Relaxed structures: CdS

The crystal structure of CdS was changed from wurtzite to P3m1, zinc blende or Pmmn. The composition was held, and the atoms and the lattice relaxed within each structure's symmetry.

CdS (F-43m), relaxed in PBE+D3(BJ) (GPAW):
{"group": "F-43m", "cell": {"a": 5.843}, "sites": [["Cd", "4a", 0, 0, 0], ["S", "4c", 0.25, 0.25, 0.25]]}
